Relaxed structures: TiAl8

Films of TiAl8 with (001) faces were cut to different thicknesses. Each has the bulk's composition, and bare surfaces. The in-plane lattice was held at the bulk's, and all atoms relaxed.

The (001) surface of TiAl8 (I4/mmm), 3.9 Å film, relaxed in r2SCAN (VASP):
18
Lattice="8.5826 0 0 0 8.5826 0 0 0 14.9411" pbc="T T F"
Al 1.525 1.525 6.36
Al 7.057 1.525 6.36
Al 1.525 7.057 6.36
Al 7.057 7.057 6.36
Al 4.291 1.422 6.52
Al 1.422 4.291 6.52
Al 7.16 4.291 6.52
Al 4.291 7.16 6.52
Ti 4.291 4.291 6.906
Ti 0 0 8.035
Al 2.869 0 8.421
Al 5.713 0 8.421
Al 0 2.869 8.421
Al 0 5.713 8.421
Al 2.766 2.766 8.581
Al 5.817 2.766 8.581
Al 2.766 5.817 8.581
Al 5.817 5.817 8.581

The (001) surface of TiAl8 (I4/mmm), 3.9 Å film, relaxed in PBEsol (VASP):
18
Lattice="8.6292 0 0 0 8.6292 0 0 0 14.9411" pbc="T T F"
Al 1.523 1.523 6.362
Al 7.106 1.523 6.362
Al 1.523 7.106 6.362
Al 7.106 7.106 6.362
Al 4.315 1.438 6.513
Al 1.438 4.315 6.513
Al 7.191 4.315 6.513
Al 4.315 7.191 6.513
Ti 4.315 4.315 6.943
Ti 0 0 7.998
Al 2.876 0 8.428
Al 5.753 0 8.428
Al 0 2.876 8.428
Al 0 5.753 8.428
Al 2.791 2.791 8.579
Al 5.838 2.791 8.579
Al 2.791 5.838 8.579
Al 5.838 5.838 8.579

The (001) surface of TiAl8 (I4/mmm), 5.8 Å film, relaxed in r2SCAN (VASP):
27
Lattice="8.5826 0 0 0 8.5826 0 0 0 16.8822" pbc="T T F"
Al 4.291 1.407 6.455
Al 1.508 1.508 6.463
Al 7.075 1.508 6.463
Al 1.407 4.291 6.455
Ti 4.291 4.291 6.549
Al 7.175 4.291 6.455
Al 1.508 7.075 6.463
Al 7.075 7.075 6.463
Al 4.291 7.175 6.455
Ti 0 0 8.441
Al 2.848 0 8.441
Al 5.735 0 8.441
Al 0 2.848 8.441
Al 2.897 2.897 8.441
Al 5.685 2.897 8.441
Al 0 5.735 8.441
Al 2.897 5.685 8.441
Al 5.685 5.685 8.441
Ti 4.291 4.291 10.334
Al 4.291 1.407 10.427
Al 1.508 1.508 10.419
Al 7.075 1.508 10.419
Al 1.407 4.291 10.427
Al 7.175 4.291 10.427
Al 1.508 7.075 10.419
Al 7.075 7.075 10.419
Al 4.291 7.175 10.427

The (001) surface of TiAl8 (I4/mmm), 5.8 Å film, relaxed in PBEsol (VASP):
27
Lattice="8.6292 0 0 0 8.6292 0 0 0 16.8822" pbc="T T F"
Al 4.315 1.429 6.435
Al 1.429 4.315 6.435
Al 7.2 4.315 6.435
Al 4.315 7.2 6.435
Al 1.506 1.506 6.462
Al 7.123 1.506 6.462
Al 1.506 7.123 6.462
Al 7.123 7.123 6.462
Ti 4.315 4.315 6.577
Ti 0 0 8.441
Al 2.865 0 8.441
Al 5.764 0 8.441
Al 0 2.865 8.441
Al 2.917 2.917 8.441
Al 5.712 2.917 8.441
Al 2.917 5.712 8.441
Al 5.712 5.712 8.441
Al 0 5.764 8.441
Ti 4.315 4.315 10.305
Al 4.315 1.429 10.447
Al 1.506 1.506 10.42
Al 7.123 1.506 10.42
Al 1.429 4.315 10.447
Al 7.2 4.315 10.447
Al 1.506 7.123 10.42
Al 7.123 7.123 10.42
Al 4.315 7.2 10.447

The (001) surface of TiAl8 (I4/mmm), 7.8 Å film, relaxed in r2SCAN (VASP):
36
Lattice="8.5826 0 0 0 8.5826 0 0 0 18.8232" pbc="T T F"
Al 1.522 1.522 6.408
Al 7.061 1.522 6.408
Al 1.522 7.061 6.408
Al 7.061 7.061 6.408
Al 4.291 1.399 6.455
Al 1.399 4.291 6.455
Al 7.184 4.291 6.455
Al 4.291 7.184 6.455
Ti 4.291 4.291 6.633
Ti 0 0 8.326
Al 2.843 0 8.407
Al 5.74 0 8.407
Al 0 2.843 8.407
Al 0 5.74 8.407
Al 2.887 2.887 8.477
Al 5.696 2.887 8.477
Al 2.887 5.696 8.477
Al 5.696 5.696 8.477
Al 1.405 1.405 10.347
Al 7.178 1.405 10.347
Al 1.405 7.178 10.347
Al 7.178 7.178 10.347
Al 4.291 1.449 10.417
Al 1.449 4.291 10.417
Al 7.134 4.291 10.417
Al 4.291 7.134 10.417
Ti 4.291 4.291 10.498
Ti 0 0 12.19
Al 2.893 0 12.369
Al 5.69 0 12.369
Al 2.77 2.77 12.416
Al 5.813 2.77 12.416
Al 0 2.893 12.369
Al 0 5.69 12.369
Al 2.77 5.813 12.416
Al 5.813 5.813 12.416

The (001) surface of TiAl8 (I4/mmm), 7.8 Å film, relaxed in PBEsol (VASP):
36
Lattice="8.6292 0 0 0 8.6292 0 0 0 18.8232" pbc="T T F"
Al 4.315 1.428 6.44
Al 1.519 1.519 6.396
Al 7.11 1.519 6.396
Al 1.428 4.315 6.44
Al 7.201 4.315 6.44
Al 1.519 7.11 6.396
Al 7.11 7.11 6.396
Al 4.315 7.201 6.44
Ti 4.315 4.315 6.677
Ti 0 0 8.312
Al 2.853 0 8.393
Al 5.776 0 8.393
Al 0 2.853 8.393
Al 0 5.776 8.393
Al 2.906 2.906 8.49
Al 5.723 2.906 8.49
Al 2.906 5.723 8.49
Al 5.723 5.723 8.49
Al 1.408 1.408 10.333
Al 7.221 1.408 10.333
Al 1.408 7.221 10.333
Al 7.221 7.221 10.333
Al 4.315 1.462 10.43
Al 1.462 4.315 10.43
Al 7.168 4.315 10.43
Al 4.315 7.168 10.43
Ti 4.315 4.315 10.511
Ti 0 0 12.146
Al 2.886 0 12.384
Al 5.743 0 12.384
Al 2.796 2.796 12.428
Al 5.834 2.796 12.428
Al 0 2.886 12.384
Al 0 5.743 12.384
Al 2.796 5.834 12.428
Al 5.834 5.834 12.428
